Orthorhombic Hf2NbMoCr2N6 from first principles

Hf2NbMoCr2N6 was built from HfNbCrN3 (I4mm; itself made from NbN by substitution) by replacing 50% of the Nb by Mo in an ordered pattern.

We optimised the atoms and lattice with plane-wave PBE in GPAW, keeping the symmetry. We then ran all-electron LDA (FLEUR) on the result. For comparison we relaxed it with the machine-learned potential MACE-MPA-0.

Computing times, on virtual CPUs of a shared server
Method | k-points | One run
PBE (GPAW) | 7×7×7 | 9 min on 8 CPUs
LDA (FLEUR) | 7×7×7 | not given
r2SCAN+rVV10 (VASP) | 7×7×7 | not given
MACE-MPA-0 | n/a | under 1 s on 1 CPU
One run is the wall time to compute the 12-atom cell from scratch, at fixed geometry with those k-points, plus any analysis of its bands, orbitals and charges, which differs between methods.

A machine-learned potential finds that this structure, once disturbed, distorts and gains at least 28 meV per atom. The density of states is a broadened average over interpolated bands, and can be 20% or more from the value at the Fermi level itself. The spins were started parallel, and another order may lie lower.

data_Hf2NbMoCr2N6
_symmetry_space_group_name_H-M 'Amm2'
_symmetry_Int_Tables_number 38
_cell_length_a 4.408
_cell_length_b 4.408
_cell_length_c 13.17
_cell_angle_alpha 90
_cell_angle_beta 90
_cell_angle_gamma 90
loop_
_atom_site_label
_atom_site_fract_x
_atom_site_fract_y
_atom_site_fract_z
N1 0 0 0.0019
N2 0.5 0 0.502
N3 0 0 0.6642
N4 0.5 0 0.166
N5 0.5 0 0.8328
N6 0 0 0.3327
Cr1 0.5 0 0.6769
Cr2 0 0 0.1771
Mo1 0 0 0.8159
Nb1 0.5 0 0.3201
Hf1 0 0 0.5045
Hf2 0.5 0 0.0059

At 0 K, MACE-MPA-0 finds it unstable, with imaginary vibration at the zone centre (down to 56i cm⁻¹).

Formation energy (eV/atom): MACE-MPA-0 gives −0.954
Spin moment per atom (μB): LDA gives 0.29
Volume per atom (Å³): MACE-MPA-0 gives 10.73
Density of states within 0.4 eV of E_F (states/eV per atom): LDA gives 0.49